HfZrSnSe6 (R-3)

This crystal was derived from HfZrSnSe6 (R3; itself made from HfSe2 by substitution) by rearranging the Sn and Hf atoms into a pattern of space group R-3.

We optimised the atoms and lattice with plane-wave HSE06+D3 in VASP, keeping the symmetry. For comparison we relaxed it with r2SCAN+D3(BJ) (VASP) and rev-vdW-DF2 (VASP).

Computing times, on virtual CPUs of a shared Intel Xeon server
Method | k-points | One run
HSE06+D3 (VASP) | 2×2×2 | 10 min on 16 CPUs
rev-vdW-DF2 (VASP) | 5×5×5 | 3.7 min on 16 CPUs
r2SCAN+D3(BJ) (VASP) | 5×5×5 | 3.3 min on 16 CPUs
One run is the wall time to compute the 18-atom cell from scratch, at fixed geometry with those k-points, plus any analysis of its bands, orbitals and charges, which differs between methods. Semilocal runs correct the energies, forces and stresses of HSE06+D3 (VASP) for a coarse k-mesh, and a single run's time leaves them out.

HSE06+D3 (VASP): In tests on layered crystals, this functional mostly had a layer's own lattice within 1%, but put the layers 2 to 3% too far apart. The HSE06+D3 k-mesh is coarse, which can put its gap about 0.1 eV off. The density of states is a broadened average over interpolated bands, and can be 20% or more from the value at the Fermi level itself. In HSE06+D3 another ordering, of space group R-3, lies 19 meV/atom lower.

Band gap (eV): HSE06+D3 gives 0.75, r2SCAN+D3(BJ) gives 0.25, rev-vdW-DF2 gives 0.00
Formation energy (eV/atom): r2SCAN+D3(BJ) gives −1.138, rev-vdW-DF2 gives −0.960
Volume per atom (Å³): HSE06+D3 gives 26.45, r2SCAN+D3(BJ) gives 25.95, rev-vdW-DF2 gives 25.65
Density of states within 0.4 eV of E_F (states/eV per atom): rev-vdW-DF2 gives 0.28

In HSE06+D3 the valence edge is mainly Se p.

The crystal is trigonal (R-3). Its primitive cell in extended XYZ format, in Å:
18
Lattice="-6.5519 0 0 -3.2759 5.6741 0 3.2759 1.8914 -12.8053" pbc="T T T"
Se -1.076 1.911 -4.835
Se -1.117 5.664 -11.244
Se -5.469 1.915 -1.575
Se -5.464 5.647 -7.971
Se -4.393 3.787 -4.835
Se -1.071 1.875 -11.244
Se -2.159 3.779 -1.575
Se 1.071 1.908 -7.971
Se -7.635 5.65 -4.835
Se -4.364 3.81 -11.244
Se -5.476 5.655 -1.575
Se -2.159 3.793 -7.971
Zr -3.276 1.891 -0.011
Zr -3.276 5.674 -6.398
Sn -3.276 1.891 -6.407
Sn -3.276 5.674 -0.002
Hf -6.552 3.783 -0.006
Hf 0 3.783 -6.404